Relaxed structures: Ga3PAsSb

Films of Ga3PAsSb with (11-20) faces were cut to different thicknesses. Each has the bulk's composition, and bare surfaces. Indices refer to the conventional cell of the ordered crystal (P3m1). The in-plane lattice was held at the bulk's, and all atoms relaxed.

The (11-20) surface of Ga3PAsSb (P3m1), 4.0 Å film, relaxed in LDA (VASP):
12
Lattice="9.8822 0 0 0 6.968 0 0 0 15.011" pbc="T T F"
Sb 2.336 3.64 6.023
As 5.683 6.041 6.287
P 8.887 1.314 6.49
Ga 0.034 3.259 7.207
Ga 3.488 5.658 7.216
Ga 6.748 0.992 7.29
Ga 6.748 4.476 7.721
Ga 3.488 2.174 7.795
Ga 0.034 6.743 7.805
P 8.887 4.798 8.521
As 5.683 2.557 8.724
Sb 2.336 0.156 8.988

The (11-20) surface of Ga3PAsSb (P3m1), 6.0 Å film, relaxed in LDA (VASP):
18
Lattice="9.8822 0 0 0 6.968 0 0 0 17.0221" pbc="T T F"
Sb 2.439 3.39 6.06
As 5.911 5.779 6.302
P 8.982 1.202 6.44
Ga 3.547 5.628 6.772
Ga 6.741 0.987 6.941
Ga 9.853 3.305 6.946
Sb 2.339 0.168 8.511
Ga 9.574 0.176 8.511
As 5.667 2.519 8.511
Ga 3.198 2.645 8.511
Ga 6.535 4.841 8.511
P 8.917 4.811 8.511
Ga 6.741 0.987 10.081
Ga 9.853 3.305 10.076
Ga 3.547 5.628 10.25
P 8.982 1.202 10.582
As 5.911 5.779 10.72
Sb 2.439 3.39 10.962

The (11-20) surface of Ga3PAsSb (P3m1), 8.0 Å film, relaxed in LDA (VASP):
24
Lattice="9.8822 0 0 0 6.968 0 0 0 19.0331" pbc="T T F"
Sb 2.394 3.418 5.943
As 5.907 5.787 6.29
P 9.019 1.181 6.515
Ga 3.559 5.559 6.823
Ga 6.795 0.935 7.055
Ga 0.015 3.273 7.073
Ga 3.302 2.516 8.258
Ga 6.554 4.768 8.423
Ga 9.652 0.081 8.495
Sb 2.395 0.102 8.56
As 5.727 2.459 8.561
P 8.916 4.762 8.58
P 8.916 1.278 10.453
Sb 2.395 3.586 10.473
Ga 9.652 3.565 10.538
As 5.727 5.943 10.472
Ga 6.554 1.284 10.611
Ga 3.302 6 10.775
Ga 6.795 4.419 11.979
Ga 0.015 6.757 11.96
Ga 3.559 2.075 12.21
P 9.019 4.665 12.518
As 5.907 2.303 12.743
Sb 2.394 6.902 13.09
